Tetragonal Ta2PdRu5Si4 from first principles

This crystal was derived from TaRu3Si2 (P4/mmm) by replacing 16.7% of the Ru by Pd in an ordered pattern.

r2SCAN: meta-GGA DFT, gave the structure
HISS: hybrid DFT, relaxed for itself
PBEsol: plane-wave DFT, relaxed for itself
PET-MAD-S 1.6: machine-learned potential, relaxed for itself

Computing times, on virtual CPUs of a shared AMD EPYC server
Method | k-points | One run
r2SCAN | 8×8×8 | 90 s on 1 CPU
PBEsol | 8×8×8 | 61 s on 1 CPU
HISS | 8×8×8 | 45 s on 16 CPUs
PET-MAD-S 1.6 | n/a | under 1 s on 1 CPU
One run is the wall time to compute the 12-atom cell from scratch, at fixed geometry with those k-points, plus any analysis of its bands, orbitals and charges, which differs between methods.

HISS tends to make a metal's bands too wide and its moments too large, so a GGA is often nearer to measurement. HISS is a doubly range-separated hybrid on PBE, with exact exchange only at middle range. The density of states is a broadened average over interpolated bands, and can be 20% or more from the value at the Fermi level itself.

The crystal is tetragonal (I4/mmm). Its primitive cell in extended XYZ format, in Å:
12
Lattice="-2.9056 2.9056 0 -2.9056 -2.9056 0 2.9056 0 9.7263" pbc="T T T"
Si 0 0 3.23
Si -2.906 0 3.23
Si 0 0 6.496
Si -2.906 0 6.496
Pd -1.453 -1.453 4.863
Ru -1.453 1.453 4.863
Ru -1.453 -1.453 1.973
Ru -1.453 1.453 1.95
Ru -1.453 -1.453 7.753
Ru -1.453 1.453 7.776
Ta 0 0 0
Ta -2.906 0 0

Property | r2SCAN | HISS | PBEsol | PET-MAD-S 1.6
Formation energy (eV/atom) | −0.530 | n/a | −0.568 | −0.530
Volume per atom (Å³) | 13.69 | 13.41 | 13.56 | 13.67
Bulk modulus (GPa) | n/a | n/a | 257 | 215
Density of states within 0.4 eV of E_F (states/eV per atom) | 0.42 | 0.29 | 0.46 | n/a
Shear modulus (GPa) | n/a | n/a | 93 | 82
Debye temperature from elasticity (K) | n/a | n/a | 407 | 382

It has no band gap in r2SCAN, and the states at the Fermi level are mainly Ru d and Ta d. It has none in HISS either.

At 0 K, r2SCAN finds it unstable, with imaginary vibration at the zone centre (down to 35i cm⁻¹), though PBEsol finds no imaginary vibration at the zone centre.